Relaxed structures: HfZr3Pd2

Hydrostatic pressure was applied to HfZr3Pd2. The atoms and the lattice relaxed at each pressure.

HfZr3Pd2 (P4mm), relaxed in LDA (VASP):
{"group": "P4mm", "cell": {"a": 3.276, "c": 10.504}, "sites": [["Hf", "1a", 0, 0, 0.0003], ["Pd", "1a", 0, 0, 0.656], ["Pd", "1b", 0.5, 0.5, 0.1506], ["Zr", "1a", 0, 0, 0.3114], ["Zr", "1b", 0.5, 0.5, 0.5001], ["Zr", "1b", 0.5, 0.5, 0.8154]]}

HfZr3Pd2 (P4mm), relaxed in MS-B86bl (VASP):
{"group": "P4mm", "cell": {"a": 3.317, "c": 10.775}, "sites": [["Hf", "1a", 0, 0, 0.0005], ["Pd", "1a", 0, 0, 0.6562], ["Pd", "1b", 0.5, 0.5, 0.1499], ["Zr", "1a", 0, 0, 0.311], ["Zr", "1b", 0.5, 0.5, 0.5003], ["Zr", "1b", 0.5, 0.5, 0.8159]]}

HfZr3Pd2 (P4mm), relaxed in WC (SIESTA):
{"group": "P4mm", "cell": {"a": 3.297, "c": 10.665}, "sites": [["Hf", "1a", 0, 0, 0.0001], ["Pd", "1a", 0, 0, 0.6559], ["Pd", "1b", 0.5, 0.5, 0.1513], ["Zr", "1a", 0, 0, 0.3116], ["Zr", "1b", 0.5, 0.5, 0.4999], ["Zr", "1b", 0.5, 0.5, 0.8152]]}

HfZr3Pd2 (P4mm), at 2 GPa, relaxed in r2SCAN (our DFT code):
{"group": "P4mm", "cell": {"a": 3.306, "c": 10.73}, "sites": [["Hf", "1a", 0, 0, 0], ["Pd", "1a", 0, 0, 0.6556], ["Pd", "1b", 0.5, 0.5, 0.1514], ["Zr", "1a", 0, 0, 0.3118], ["Zr", "1b", 0.5, 0.5, 0.4996], ["Zr", "1b", 0.5, 0.5, 0.8155]]}

HfZr3Pd2 (P4mm), at 2 GPa, relaxed in PBEsol (our DFT code):
{"group": "P4mm", "cell": {"a": 3.286, "c": 10.549}, "sites": [["Hf", "1a", 0, 0, 0.9999], ["Pd", "1a", 0, 0, 0.6554], ["Pd", "1b", 0.5, 0.5, 0.1523], ["Zr", "1a", 0, 0, 0.3119], ["Zr", "1b", 0.5, 0.5, 0.4995], ["Zr", "1b", 0.5, 0.5, 0.8149]]}

HfZr3Pd2 (P4mm), at 2 GPa, relaxed in LDA (VASP):
{"group": "P4mm", "cell": {"a": 3.265, "c": 10.438}, "sites": [["Hf", "1a", 0, 0, 0.0002], ["Pd", "1a", 0, 0, 0.656], ["Pd", "1b", 0.5, 0.5, 0.1509], ["Zr", "1a", 0, 0, 0.3115], ["Zr", "1b", 0.5, 0.5, 0.4999], ["Zr", "1b", 0.5, 0.5, 0.8154]]}

HfZr3Pd2 (P4mm), at 2 GPa, relaxed in MS-B86bl (VASP):
{"group": "P4mm", "cell": {"a": 3.305, "c": 10.693}, "sites": [["Hf", "1a", 0, 0, 0.0003], ["Pd", "1a", 0, 0, 0.6562], ["Pd", "1b", 0.5, 0.5, 0.1502], ["Zr", "1a", 0, 0, 0.3111], ["Zr", "1b", 0.5, 0.5, 0.5002], ["Zr", "1b", 0.5, 0.5, 0.8159]]}

HfZr3Pd2 (P4mm), at 2 GPa, relaxed in r2SCAN+SOC (our DFT code):
{"group": "P4mm", "cell": {"a": 3.306, "c": 10.72}, "sites": [["Hf", "1a", 0, 0, 0.0001], ["Pd", "1a", 0, 0, 0.6557], ["Pd", "1b", 0.5, 0.5, 0.1511], ["Zr", "1a", 0, 0, 0.3117], ["Zr", "1b", 0.5, 0.5, 0.4996], ["Zr", "1b", 0.5, 0.5, 0.8157]]}

HfZr3Pd2 (P4mm), at 2 GPa, relaxed in HSE06 (our DFT code):
{"group": "P4mm", "cell": {"a": 3.289, "c": 10.856}, "sites": [["Hf", "1a", 0, 0, 0.9995], ["Pd", "1a", 0, 0, 0.6548], ["Pd", "1b", 0.5, 0.5, 0.1529], ["Zr", "1a", 0, 0, 0.3127], ["Zr", "1b", 0.5, 0.5, 0.4985], ["Zr", "1b", 0.5, 0.5, 0.8155]]}

HfZr3Pd2 (P4mm), at 2 GPa, relaxed in WC (SIESTA):
{"group": "P4mm", "cell": {"a": 3.286, "c": 10.589}, "sites": [["Hf", "1a", 0, 0, 0.9999], ["Pd", "1a", 0, 0, 0.6558], ["Pd", "1b", 0.5, 0.5, 0.1515], ["Zr", "1a", 0, 0, 0.3117], ["Zr", "1b", 0.5, 0.5, 0.4998], ["Zr", "1b", 0.5, 0.5, 0.8152]]}

HfZr3Pd2 (P4mm), at 4 GPa, relaxed in r2SCAN (our DFT code):
{"group": "P4mm", "cell": {"a": 3.294, "c": 10.654}, "sites": [["Hf", "1a", 0, 0, 0.9999], ["Pd", "1a", 0, 0, 0.6556], ["Pd", "1b", 0.5, 0.5, 0.1516], ["Zr", "1a", 0, 0, 0.3119], ["Zr", "1b", 0.5, 0.5, 0.4994], ["Zr", "1b", 0.5, 0.5, 0.8155]]}

HfZr3Pd2 (P4mm), at 4 GPa, relaxed in PBEsol (our DFT code):
{"group": "P4mm", "cell": {"a": 3.275, "c": 10.482}, "sites": [["Hf", "1a", 0, 0, 0.9997], ["Pd", "1a", 0, 0, 0.6554], ["Pd", "1b", 0.5, 0.5, 0.1525], ["Zr", "1a", 0, 0, 0.312], ["Zr", "1b", 0.5, 0.5, 0.4994], ["Zr", "1b", 0.5, 0.5, 0.8149]]}

HfZr3Pd2 (P4mm), at 4 GPa, relaxed in LDA (VASP):
{"group": "P4mm", "cell": {"a": 3.254, "c": 10.376}, "sites": [["Hf", "1a", 0, 0, 0], ["Pd", "1a", 0, 0, 0.6559], ["Pd", "1b", 0.5, 0.5, 0.1513], ["Zr", "1a", 0, 0, 0.3116], ["Zr", "1b", 0.5, 0.5, 0.4997], ["Zr", "1b", 0.5, 0.5, 0.8154]]}

HfZr3Pd2 (P4mm), at 4 GPa, relaxed in MS-B86bl (VASP):
{"group": "P4mm", "cell": {"a": 3.293, "c": 10.618}, "sites": [["Hf", "1a", 0, 0, 0.0002], ["Pd", "1a", 0, 0, 0.6562], ["Pd", "1b", 0.5, 0.5, 0.1505], ["Zr", "1a", 0, 0, 0.3112], ["Zr", "1b", 0.5, 0.5, 0.5], ["Zr", "1b", 0.5, 0.5, 0.8158]]}

HfZr3Pd2 (P4mm), at 4 GPa, relaxed in r2SCAN+SOC (our DFT code):
{"group": "P4mm", "cell": {"a": 3.294, "c": 10.644}, "sites": [["Hf", "1a", 0, 0, 0], ["Pd", "1a", 0, 0, 0.6557], ["Pd", "1b", 0.5, 0.5, 0.1514], ["Zr", "1a", 0, 0, 0.3118], ["Zr", "1b", 0.5, 0.5, 0.4994], ["Zr", "1b", 0.5, 0.5, 0.8156]]}

HfZr3Pd2 (P4mm), at 4 GPa, relaxed in HSE06 (our DFT code):
{"group": "P4mm", "cell": {"a": 3.278, "c": 10.78}, "sites": [["Hf", "1a", 0, 0, 0.9995], ["Pd", "1a", 0, 0, 0.6548], ["Pd", "1b", 0.5, 0.5, 0.153], ["Zr", "1a", 0, 0, 0.3127], ["Zr", "1b", 0.5, 0.5, 0.4985], ["Zr", "1b", 0.5, 0.5, 0.8154]]}

HfZr3Pd2 (P4mm), at 4 GPa, relaxed in WC (SIESTA):
{"group": "P4mm", "cell": {"a": 3.275, "c": 10.522}, "sites": [["Hf", "1a", 0, 0, 0.9998], ["Pd", "1a", 0, 0, 0.6559], ["Pd", "1b", 0.5, 0.5, 0.1517], ["Zr", "1a", 0, 0, 0.3118], ["Zr", "1b", 0.5, 0.5, 0.4996], ["Zr", "1b", 0.5, 0.5, 0.8151]]}

HfZr3Pd2 (P4mm), at 8 GPa, relaxed in r2SCAN (our DFT code):
{"group": "P4mm", "cell": {"a": 3.273, "c": 10.518}, "sites": [["Hf", "1a", 0, 0, 0.9996], ["Pd", "1a", 0, 0, 0.6556], ["Pd", "1b", 0.5, 0.5, 0.1521], ["Zr", "1a", 0, 0, 0.3121], ["Zr", "1b", 0.5, 0.5, 0.4991], ["Zr", "1b", 0.5, 0.5, 0.8154]]}

HfZr3Pd2 (P4mm), at 8 GPa, relaxed in PBEsol (our DFT code):
{"group": "P4mm", "cell": {"a": 3.253, "c": 10.362}, "sites": [["Hf", "1a", 0, 0, 0.9994], ["Pd", "1a", 0, 0, 0.6554], ["Pd", "1b", 0.5, 0.5, 0.1529], ["Zr", "1a", 0, 0, 0.3122], ["Zr", "1b", 0.5, 0.5, 0.4991], ["Zr", "1b", 0.5, 0.5, 0.8149]]}

HfZr3Pd2 (P4mm), at 8 GPa, relaxed in LDA (VASP):
{"group": "P4mm", "cell": {"a": 3.234, "c": 10.259}, "sites": [["Hf", "1a", 0, 0, 0.9997], ["Pd", "1a", 0, 0, 0.6559], ["Pd", "1b", 0.5, 0.5, 0.1517], ["Zr", "1a", 0, 0, 0.3118], ["Zr", "1b", 0.5, 0.5, 0.4994], ["Zr", "1b", 0.5, 0.5, 0.8154]]}

HfZr3Pd2 (P4mm), at 8 GPa, relaxed in MS-B86bl (VASP):
{"group": "P4mm", "cell": {"a": 3.271, "c": 10.482}, "sites": [["Hf", "1a", 0, 0, 0.9999], ["Pd", "1a", 0, 0, 0.6562], ["Pd", "1b", 0.5, 0.5, 0.1508], ["Zr", "1a", 0, 0, 0.3114], ["Zr", "1b", 0.5, 0.5, 0.4997], ["Zr", "1b", 0.5, 0.5, 0.8158]]}

HfZr3Pd2 (P4mm), at 8 GPa, relaxed in r2SCAN+SOC (our DFT code):
{"group": "P4mm", "cell": {"a": 3.273, "c": 10.509}, "sites": [["Hf", "1a", 0, 0, 0.9997], ["Pd", "1a", 0, 0, 0.6556], ["Pd", "1b", 0.5, 0.5, 0.1518], ["Zr", "1a", 0, 0, 0.3121], ["Zr", "1b", 0.5, 0.5, 0.4992], ["Zr", "1b", 0.5, 0.5, 0.8155]]}

HfZr3Pd2 (P4mm), at 8 GPa, relaxed in HSE06 (our DFT code):
{"group": "P4mm", "cell": {"a": 3.258, "c": 10.637}, "sites": [["Hf", "1a", 0, 0, 0.9993], ["Pd", "1a", 0, 0, 0.6549], ["Pd", "1b", 0.5, 0.5, 0.1534], ["Zr", "1a", 0, 0, 0.3127], ["Zr", "1b", 0.5, 0.5, 0.4984], ["Zr", "1b", 0.5, 0.5, 0.8152]]}

HfZr3Pd2 (P4mm), at 8 GPa, relaxed in WC (SIESTA):
{"group": "P4mm", "cell": {"a": 3.255, "c": 10.398}, "sites": [["Hf", "1a", 0, 0, 0.9995], ["Pd", "1a", 0, 0, 0.6558], ["Pd", "1b", 0.5, 0.5, 0.1523], ["Zr", "1a", 0, 0, 0.312], ["Zr", "1b", 0.5, 0.5, 0.4993], ["Zr", "1b", 0.5, 0.5, 0.815]]}
